Relaxed structures: Sn2GeSi

One point defect at a time was put into Sn2GeSi: Ge vacancy; Si-on-Ge antisite; Ge-on-Sn antisite. The perfect cell has 32 atoms. Its lattice was held, and the atoms relaxed.

A neutral Ge vacancy in Sn2GeSi (I-42d), 32-atom cell, relaxed in r2SCAN:
{"group": "I-4", "cell": {"a": 8.585, "c": 24.282}, "sites": [["Ge", "2a", 0, 0, 0], ["Ge", "2b", 0, 0, 0.5], ["Ge", "2d", 0, 0.5, 0.75], ["Ge", "8g", 0.2417, 0.7462, 0.3725], ["Si", "4e", 0, 0, 0.2485], ["Si", "4f", 0, 0.5, 0.5031], ["Si", "8g", 0.2416, 0.2539, 0.3723], ["Sn", "8g", 0.0026, 0.2656, 0.3029], ["Sn", "8g", 0.0028, 0.2466, 0.8137], ["Sn", "8g", 0.0032, 0.7445, 0.0622], ["Sn", "8g", 0.0032, 0.7525, 0.5652]]}

A neutral Ge vacancy in Sn2GeSi (I-42d), 32-atom cell, relaxed in PBEsol:
{"group": "I-4", "cell": {"a": 8.565, "c": 24.223}, "sites": [["Ge", "2a", 0, 0, 0], ["Ge", "2b", 0, 0, 0.5], ["Ge", "2d", 0, 0.5, 0.75], ["Ge", "8g", 0.2388, 0.7451, 0.3716], ["Si", "4e", 0, 0, 0.2503], ["Si", "4f", 0, 0.5, 0.5044], ["Si", "8g", 0.2391, 0.2556, 0.3714], ["Sn", "8g", 0.0028, 0.2444, 0.8137], ["Sn", "8g", 0.0029, 0.2761, 0.2995], ["Sn", "8g", 0.0031, 0.7434, 0.062], ["Sn", "8g", 0.0037, 0.7537, 0.5664]]}

A neutral Si-on-Ge antisite in Sn2GeSi (I-42d), 32-atom cell, relaxed in r2SCAN:
{"group": "I-4", "cell": {"a": 8.585, "c": 24.282}, "sites": [["Ge", "2a", 0, 0, 0], ["Ge", "2b", 0, 0, 0.5], ["Ge", "2d", 0, 0.5, 0.75], ["Ge", "8g", 0.2493, 0.7494, 0.3748], ["Si", "2c", 0, 0.5, 0.25], ["Si", "4e", 0, 0, 0.25], ["Si", "4f", 0, 0.5, 0.5005], ["Si", "8g", 0.2493, 0.2506, 0.3748], ["Sn", "8g", 0.0029, 0.2498, 0.3117], ["Sn", "8g", 0.0029, 0.7468, 0.0623], ["Sn", "8g", 0.0029, 0.2469, 0.8126], ["Sn", "8g", 0.0029, 0.7479, 0.5629]]}

A neutral Si-on-Ge antisite in Sn2GeSi (I-42d), 32-atom cell, relaxed in PBEsol:
{"group": "I-4", "cell": {"a": 8.565, "c": 24.223}, "sites": [["Ge", "2a", 0, 0, 0], ["Ge", "2b", 0, 0, 0.5], ["Ge", "2d", 0, 0.5, 0.75], ["Ge", "8g", 0.2493, 0.7494, 0.3748], ["Si", "2c", 0, 0.5, 0.25], ["Si", "4e", 0, 0, 0.25], ["Si", "4f", 0, 0.5, 0.5006], ["Si", "8g", 0.2492, 0.2507, 0.3747], ["Sn", "8g", 0.003, 0.2498, 0.3116], ["Sn", "8g", 0.003, 0.7465, 0.0623], ["Sn", "8g", 0.0031, 0.2467, 0.8126], ["Sn", "8g", 0.0031, 0.7478, 0.563]]}

A neutral Ge-on-Sn antisite in Sn2GeSi (I-42d), 32-atom cell, relaxed in r2SCAN:
32
Lattice="-6.0707 -6.0707 0 -6.0707 6.0707 0 0 -6.0707 -12.1408" pbc="T T T"
Si -9.088 -9.084 -12.098
Ge -6.093 -6.09 -12.095
Sn -4.518 -7.623 -10.598
Sn -7.663 -4.553 -10.595
Sn -1.52 -4.553 -10.6
Sn -4.519 -1.48 -10.597
Si -3.032 -6.075 -9.112
Ge -6.073 -3.034 -9.114
Ge -6.004 -9.176 -9.021
Si -9.181 -6 -9.016
Sn -7.592 -7.553 -7.582
Ge -10.624 -4.592 -7.588
Sn -4.553 -4.59 -7.588
Sn -7.584 -1.482 -7.594
Ge -9.172 -3.105 -6.155
Si -5.996 0.071 -6.16
Si -6.074 -6.075 -6.064
Ge -3.033 -3.034 -6.062
Sn -7.586 -4.553 -4.576
Sn -10.658 -1.553 -4.578
Sn -4.587 -1.48 -4.579
Sn -7.514 1.518 -4.581
Si -6.089 -3.014 -3.078
Ge -9.083 -0.019 -3.081
Ge -3.044 0.01 -3.015
Si -6.06 3.026 -3.018
Sn -4.552 -4.518 -1.575
Sn -7.588 -1.553 -1.518
Sn -1.518 -1.554 -1.518
Sn -4.554 1.553 -1.461
Ge -6.062 -6.061 -0.02
Si -3.046 -3.045 -0.017

A neutral Ge-on-Sn antisite in Sn2GeSi (I-42d), 32-atom cell, relaxed in PBEsol:
32
Lattice="-6.0564 -6.0564 0 -6.0564 6.0564 0 0 -6.0564 -12.1113" pbc="T T T"
Si -9.066 -9.062 -12.067
Ge -6.08 -6.076 -12.064
Sn -4.507 -7.607 -10.572
Sn -7.648 -4.543 -10.568
Sn -1.517 -4.542 -10.574
Sn -4.506 -1.475 -10.571
Si -3.024 -6.061 -9.09
Ge -6.059 -3.026 -9.092
Ge -5.99 -9.154 -8.998
Si -9.159 -5.985 -8.993
Sn -7.575 -7.534 -7.566
Ge -10.599 -4.583 -7.57
Sn -4.542 -4.581 -7.57
Sn -7.566 -1.477 -7.573
Ge -9.151 -3.098 -6.142
Si -5.982 0.071 -6.146
Si -6.06 -6.061 -6.049
Ge -3.026 -3.026 -6.047
Sn -7.568 -4.542 -4.565
Sn -10.634 -1.551 -4.568
Sn -4.579 -1.475 -4.568
Sn -7.492 1.513 -4.571
Si -6.075 -3.006 -3.072
Ge -9.061 -0.019 -3.075
Ge -3.038 0.011 -3.007
Si -6.045 3.018 -3.01
Sn -4.541 -4.505 -1.574
Sn -7.57 -1.552 -1.514
Sn -1.514 -1.553 -1.514
Sn -4.544 1.551 -1.454
Ge -6.047 -6.045 -0.021
Si -3.039 -3.038 -0.018
